Computed properties of MgSc2O4 (Cmcm)

MgSc2O4 was derived from MgAl2O4 (Cmcm) by replacing Al by Sc.

Structure relaxed by r2SCAN in our DFT code. Also run on that structure: the hybrid HSE06 (our DFT code). Relaxed separately: PBEsol (our DFT code) and the machine-learned potential MACE-MPA-0.

Computing times, on virtual CPUs of a shared AMD EPYC server
Method | k-points | One run
r2SCAN (our DFT code) | 9×9×3 | 68 s on 1 CPU
PBEsol (our DFT code) | 9×9×3 | 44 s on 1 CPU
TASK (VASP) | 9×9×3 | not given
HSE06 (our DFT code) | 5×5×2 | 58 s on 1 CPU
r2SCANh (our DFT code) | 5×5×2 | 48 s on 2 CPUs
HSE06+BSE (VASP) | 9×9×3 | not given
MACE-MPA-0 | n/a | under 1 s on 1 CPU
One run is the wall time to compute the 14-atom cell from scratch, at fixed geometry with those k-points, plus any analysis of its bands, orbitals and charges, which differs between methods. The time of a method with +BSE in its name includes its semilocal bands and screening, but not the run whose gap it borrows.

A machine-learned potential finds that this structure, once disturbed, distorts and gains at least 39 meV per atom.

The crystal is orthorhombic, Cmcm (No. 63), with a = 3.003 Å, b = 9.992 Å, c = 10.173 Å. Its sites are O 4a (0, 0, 0), 4c (0, 0.527, 1/4), 8f (0, 0.270, 0.1166); Mg 4c (0, 0.112, 3/4); Sc 8f (0, 0.632, 0.0762). Mg has 6 O at 2.05 to 2.34 Å; Sc has 6 O at 2.05 to 2.19 Å.

At 0 K, r2SCAN finds it unstable, with imaginary vibration at the zone centre (down to 43i cm⁻¹).

Property | Method and value
Band gap (eV) | r2SCAN gives 3.43, HSE06 gives 4.60, PBEsol gives 2.89
Formation energy (eV/atom) | r2SCAN gives −3.485, PBEsol gives −3.279, MACE-MPA-0 gives −3.336
Volume per atom (Å³) | r2SCAN gives 10.90, PBEsol gives 10.79, MACE-MPA-0 gives 11.19
Mean static permittivity | PBEsol gives 64.1
Harmonic-mean electron mass (m_e) | r2SCAN gives 1.135, PBEsol gives 1.111
Harmonic-mean hole mass (m_e) | r2SCAN gives 1.10
Long-wavelength refractive index | r2SCAN gives 2.04, PBEsol gives 2.14
Highest TO phonon at Γ (cm⁻¹) | r2SCAN gives 678, PBEsol gives 665, MACE-MPA-0 gives 634

In r2SCAN the gap is indirect; the valence edge is mainly O p; the conduction edge is mainly Sc d. Excitons were added by the Bethe-Salpeter equation (HSE06+BSE, in VASP), on r2SCAN bands moved rigidly to the gap of HSE06. In tests, such excitons' binding energies lay 10 to 90% above those of published calculations. The ions are held still. In a polar crystal their screening weakens the real binding, at times severalfold if it is well under 1 eV. The equation's k-mesh and limited bands can put its refractive index 5% off, or 10% near the absorption edge. HSE06's gap is often 1 to 3 eV too narrow in a wide-gap crystal, and about 1 eV in a thin film, which puts the excitons too low by as much, and an index up to 15% too high. In HSE06+BSE, the lowest direct exciton's binding energy is 0.60 eV and the mean refractive index at 589 nm is 2.04. The binding energy counts from the smallest direct gap, and that exciton is dark or weak.